Magnetic moments of LiEuPdSi2 (P4/nmm)

The starting structure is that of LaPdRhGe2 (P4/nmm), with La replaced by Eu, Ge replaced by Si, and Rh replaced by Li.

VASP relaxed the atoms and the lattice in PBE+U, with PBE PAW potentials (Li_sv, Si, Pd, Eu), a 520 eV cutoff, Gaussian smearing of 0.1 eV, U = 6 eV on Eu f and 4×4×3 k-points along the computed cell's own vectors. The spins are collinear and spin–orbit coupling is left out, so no moment has an orbital part. An atom's moment is the part within a sphere round it, so the atoms' moments needn't add up to the cell's. In a test, a search of spin orders like the one below ended with antiparallel spins for three in four known antiferromagnets, and with parallel ones for seven in eight ferromagnets.

Computing times, on virtual CPUs of a shared server
Method | k-points | Work | Runs | Total CPU time
PBE+U (VASP) | 4×4×3 | 1 cell of 20 atoms, relaxed | 11 | 24 h
A total includes any relaxation, mostly from another method's geometry, and further runs for band edges, spin states, other properties or references, whose cells and meshes can differ.

The PBE+U formation energy is against the pure elements, each relaxed by the same method, and has no fitted corrections. In a test on known compounds, such values lay typically 0.05 eV per atom from measured enthalpies, and over 0.18 in one case of ten. It doesn't show whether the crystal is stable against other compounds.

Property | Method and value
Net spin moment of the 20-atom cell | PBE+U gives 0.00 μB
Formation energy | PBE+U gives −0.477 eV/atom
Volume | PBE+U gives 19.45 Å³ per atom

In PBE+U the state given has antiparallel spins that cancel, and no gap or one of under 0.1 eV. Its spins started with sizes of 7 μB on Eu. The cell was doubled to hold this order. The crystal was first relaxed from a start with parallel spins, and two other patterns of signs were then tried at that geometry. The lower lay 8 meV per atom of Eu below the first state, so it was relaxed in its turn and is the one given. The first had parallel spins, with a net moment of 28.04 μB for this cell. So small a difference leaves the true order open. The relaxation kept the symmetry of the atoms and their starting spins. Any distortions of under 0.02 Å were then averaged out.

The crystal is tetragonal (P4/nmm). Its 20-atom cell in fractional coordinates:
a, b, c = 6.101, 6.101, 10.448 Å; α, β, γ = 90°, 90°, 90°
Li 0 0 0
Li 0.5 0 0
Li 0.5 0.5 0
Li 0 0.5 0
Si 0 0 0.5
Si 0.5 0 0.5
Si 0.75 0.25 0.1535
Si 0.75 0.75 0.8465
Si 0.5 0.5 0.5
Si 0 0.5 0.5
Si 0.25 0.75 0.1535
Si 0.25 0.25 0.8465
Pd 0.75 0.25 0.3871
Pd 0.75 0.75 0.6129
Pd 0.25 0.75 0.3871
Pd 0.25 0.25 0.6129
Eu 0.75 0.25 0.7461
Eu 0.75 0.75 0.2539
Eu 0.25 0.75 0.7461
Eu 0.25 0.25 0.2539

Spin moments in μB, in the same order of atoms:
PBE+U: 0.00 0.00 0.00 0.00 0.00 0.00 −0.01 −0.01 0.00 0.00 0.01 0.01 0.00 0.00 0.00 0.00 6.69 6.69 −6.69 −6.69